Tetragonal IrRhCu2 from first principles

IrRhCu2 was built from IrNiCu2 (P4mm) by replacing Ni by Rh.

How was it computed?
r2SCAN: meta-GGA DFT (our DFT code), gave the structure
HSE06: hybrid DFT (our DFT code), relaxed for itself

Computing times, on virtual CPUs of a shared AMD EPYC server
Method | k-points | One run
r2SCAN (our DFT code) | 14×14×5 | 56 s on 1 CPU
revTPSS (VASP) | 14×14×5 | not given
HSE06 (our DFT code) | 11×11×4 | 91 s on 2 CPUs
PBEsol+DMFT (w2dynamics) | 24×24×10 | not given
One run is the wall time to compute the 4-atom cell from scratch, at fixed geometry with those k-points, plus any analysis of its bands, orbitals and charges, which differs between methods. DMFT's k-points and times are for primitive cells, which can have fewer atoms, and one run covers its bands and all the iterations of its loop.

The plasma energy is the unscreened one, from the bands' slopes on the Fermi surface, which was sampled on a fine grid of its own, and not on the k-mesh. It is not the plasmon's energy, which is shifted by transitions between bands. Among metals that have been measured, Drude fits to optical data mostly come within 10% of such values for simple and noble metals. They are up to about 40% lower for transition metals and their compounds, and lower still for strongly correlated ones. The mean over directions is a root mean square. Spin-orbit coupling can matter with Ir: in tests on metals with 5d elements, it lowered the plasma energy by 5% typically and 17% at most. The product ρλ of resistivity and mean free path follows from the Fermi surface alone, which was sampled on a fine grid of its own, and not on the k-mesh. It assumes one mean free path λ for all electrons, and gives neither ρ nor λ by itself. The smaller it is, the less resistivity a thin film's or wire's surfaces add. As a guide to real films it is rough: among metals that have been measured, fits to resistivity against thickness match it for some, and are larger for most, at times tenfold. The mean over directions is a harmonic one. Spin-orbit coupling can matter with Ir: in tests on W and Pt, it raised ρλ by 10 to 25%. The resistivity is only the part that phonons cause in a perfect, ordered crystal, by the Boltzmann equation with harmonic phonons and no thermal expansion. In tests, half of 74 compounds measured 1.1 to 2 times r2SCAN's value, or 1.2 to 2.1 times PBEsol's, in part from their defects. A quarter measured more, carbides often several times as much, and a few about a third less than was computed. Spin-orbit coupling is left out, and can matter with Ir: in tests with Ta, W, Re, Ir and Pt, leaving it out put the resistivity 4 to 36% low. The mean over directions is the inverse of the mean conductivity, and is near a polycrystal's value. HSE06 tends to make a metal's bands too wide and its moments too large, so a GGA is often nearer to measurement.

What does the calculation predict?
Volume per atom (Å³): r2SCAN gives 12.84, HSE06 gives 12.95
Resistivity from phonons at 300 K (mean over directions), in μΩ cm: r2SCAN gives 15.5
Drude plasma energy (mean over directions), in eV: r2SCAN gives 4.80
Resistivity times mean free path, ρλ (mean over directions), in 10⁻¹⁶ Ω m²: r2SCAN gives 9.65

It has no band gap in r2SCAN, and the states at the Fermi level are mainly Ir d and Rh d. It has none in HSE06 either. Dynamical mean-field theory (PBEsol+DMFT in w2dynamics; U = 4.5 eV and J = 0.67 eV on Rh d) describes the paramagnet at 600 K. Such results depend on U and J. The paramagnet is a Fermi liquid. It has a mass enhancement of 1.1 and no large unscreened d moment.

What is known of its stability?
At 0 K, r2SCAN finds no imaginary vibration in a supercell of 200 atoms.

Where are the atoms?
The crystal is tetragonal (P4mm). Its primitive cell in extended XYZ format, in Å:
4
Lattice="2.6998 0 0 0 2.6998 0 0 0 7.0438" pbc="T T T"
Rh 0 0 0.014
Cu 0 0 3.651
Cu 1.35 1.35 5.249
Ir 1.35 1.35 1.827